Relaxed structures: TaRuAu

In TaRuAu, a fraction x of the Ta atoms was replaced by Mo. Every composition used one cell of 12 atoms with 4 of these sites, and the atoms and the lattice relaxed.

TaRuAu (I4mm), relaxed in HISS (our DFT code):
{"group": "I4mm", "cell": {"a": 3.288, "c": 8.93}, "sites": [["Au", "2a", 0, 0, 0.3216], ["Ru", "2a", 0, 0, 0.6359], ["Ta", "2a", 0, 0, 0.9996]]}

Ta3MoRu4Au4 (Imm2), relaxed in PBEsol (our DFT code):
{"group": "Imm2", "cell": {"a": 4.658, "b": 9.319, "c": 8.791}, "sites": [["Au", "2a", 0, 0, 0.6794], ["Au", "2b", 0, 0.5, 0.6796], ["Au", "4d", 0, 0.2487, 0.1799], ["Mo", "2a", 0, 0, 0.996], ["Ru", "2a", 0, 0, 0.3613], ["Ru", "2b", 0, 0.5, 0.3628], ["Ru", "4d", 0, 0.2458, 0.8639], ["Ta", "2b", 0, 0.5, 0.0007], ["Ta", "4d", 0, 0.25, 0.5019]]}

Ta3MoRu4Au4 (Imm2), relaxed in HSE06 (our DFT code):
{"group": "Imm2", "cell": {"a": 4.643, "b": 9.3, "c": 8.924}, "sites": [["Au", "2a", 0, 0, 0.6794], ["Au", "2b", 0, 0.5, 0.6784], ["Au", "4d", 0, 0.2479, 0.1795], ["Mo", "2a", 0, 0, 0.9924], ["Ru", "2a", 0, 0, 0.3638], ["Ru", "2b", 0, 0.5, 0.3643], ["Ru", "4d", 0, 0.2472, 0.8654], ["Ta", "2b", 0, 0.5, 0], ["Ta", "4d", 0, 0.2505, 0.5015]]}

TaMoRu2Au2 (Amm2), relaxed in r2SCAN (our DFT code):
{"group": "Amm2", "cell": {"a": 4.657, "b": 4.667, "c": 8.852}, "sites": [["Au", "2a", 0, 0, 0.3198], ["Au", "2b", 0.5, 0, 0.8202], ["Mo", "2a", 0, 0, 0.0062], ["Ru", "2a", 0, 0, 0.6356], ["Ru", "2b", 0.5, 0, 0.1355], ["Ta", "2b", 0.5, 0, 0.4971]]}

TaMoRu2Au2 (Amm2), relaxed in PBEsol (our DFT code):
{"group": "Amm2", "cell": {"a": 4.641, "b": 4.649, "c": 8.75}, "sites": [["Au", "2a", 0, 0, 0.3195], ["Au", "2b", 0.5, 0, 0.8198], ["Mo", "2a", 0, 0, 0.0048], ["Ru", "2a", 0, 0, 0.6372], ["Ru", "2b", 0.5, 0, 0.1364], ["Ta", "2b", 0.5, 0, 0.4966]]}

TaMoRu2Au2 (Amm2), relaxed in N12 (VASP):
{"group": "Amm2", "cell": {"a": 4.639, "b": 4.647, "c": 8.861}, "sites": [["Au", "2a", 0, 0, 0.3193], ["Au", "2b", 0.5, 0, 0.8198], ["Mo", "2a", 0, 0, 0.0074], ["Ru", "2a", 0, 0, 0.6346], ["Ru", "2b", 0.5, 0, 0.1341], ["Ta", "2b", 0.5, 0, 0.4992]]}

TaMoRu2Au2 (Amm2), relaxed in HISS (our DFT code):
{"group": "Amm2", "cell": {"a": 4.603, "b": 4.611, "c": 8.901}, "sites": [["Au", "2a", 0, 0, 0.3199], ["Au", "2b", 0.5, 0, 0.821], ["Mo", "2a", 0, 0, 0.0077], ["Ru", "2a", 0, 0, 0.6341], ["Ru", "2b", 0.5, 0, 0.1355], ["Ta", "2b", 0.5, 0, 0.4962]]}

TaMoRu2Au2 (Amm2), relaxed in HSE06 (our DFT code):
{"group": "Amm2", "cell": {"a": 4.624, "b": 4.634, "c": 8.899}, "sites": [["Au", "2a", 0, 0, 0.3197], ["Au", "2b", 0.5, 0, 0.8207], ["Mo", "2a", 0, 0, 0.008], ["Ru", "2a", 0, 0, 0.634], ["Ru", "2b", 0.5, 0, 0.135], ["Ta", "2b", 0.5, 0, 0.4971]]}

TaMo3Ru4Au4 (Imm2), unstable to distortion according to a learned potential, relaxed in PBEsol (our DFT code):
{"group": "Imm2", "cell": {"a": 4.633, "b": 9.273, "c": 8.696}, "sites": [["Au", "2a", 0, 0, 0.6791], ["Au", "2b", 0, 0.5, 0.6802], ["Au", "4d", 0, 0.2487, 0.1817], ["Mo", "2a", 0, 0, 0.9996], ["Mo", "4d", 0, 0.2481, 0.4974], ["Ru", "2a", 0, 0, 0.3617], ["Ru", "2b", 0, 0.5, 0.3617], ["Ru", "4d", 0, 0.2403, 0.8641], ["Ta", "2b", 0, 0.5, 0.0027]]}

TaMo3Ru4Au4 (Imm2), unstable to distortion according to a learned potential, relaxed in HSE06 (our DFT code):
{"group": "Imm2", "cell": {"a": 4.617, "b": 9.254, "c": 8.83}, "sites": [["Au", "2a", 0, 0, 0.6772], ["Au", "2b", 0, 0.5, 0.6795], ["Au", "4d", 0, 0.2492, 0.1816], ["Mo", "2a", 0, 0, 0.9989], ["Mo", "4d", 0, 0.2471, 0.4939], ["Ru", "2a", 0, 0, 0.3644], ["Ru", "2b", 0, 0.5, 0.3636], ["Ru", "4d", 0, 0.2352, 0.8679], ["Ta", "2b", 0, 0.5, 0.0007]]}

MoRuAu (Fmm2), relaxed in r2SCAN (our DFT code):
{"group": "Fmm2", "cell": {"a": 4.636, "b": 4.637, "c": 8.762}, "sites": [["Au", "4a", 0, 0, 0.319], ["Mo", "4a", 0, 0, 0.0026], ["Ru", "4a", 0, 0, 0.6355]]}

MoRuAu (Fmm2), relaxed in PBEsol (our DFT code):
{"group": "Fmm2", "cell": {"a": 4.612, "b": 4.613, "c": 8.667}, "sites": [["Au", "4a", 0, 0, 0.3188], ["Mo", "4a", 0, 0, 0.0009], ["Ru", "4a", 0, 0, 0.6375]]}

MoRuAu (Fmm2), relaxed in N12 (VASP):
{"group": "Fmm2", "cell": {"a": 4.616, "b": 4.618, "c": 8.774}, "sites": [["Au", "4a", 0, 0, 0.3188], ["Mo", "4a", 0, 0, 0.0037], ["Ru", "4a", 0, 0, 0.6348]]}

MoRuAu (Fmm2), relaxed in HISS (our DFT code):
{"group": "Fmm2", "cell": {"a": 4.556, "b": 4.557, "c": 8.88}, "sites": [["Au", "4a", 0, 0, 0.3194], ["Mo", "4a", 0, 0, 0.0038], ["Ru", "4a", 0, 0, 0.634]]}

MoRuAu (Fmm2), relaxed in HSE06 (our DFT code):
{"group": "Fmm2", "cell": {"a": 4.599, "b": 4.601, "c": 8.79}, "sites": [["Au", "4a", 0, 0, 0.3192], ["Mo", "4a", 0, 0, 0.0041], ["Ru", "4a", 0, 0, 0.6339]]}
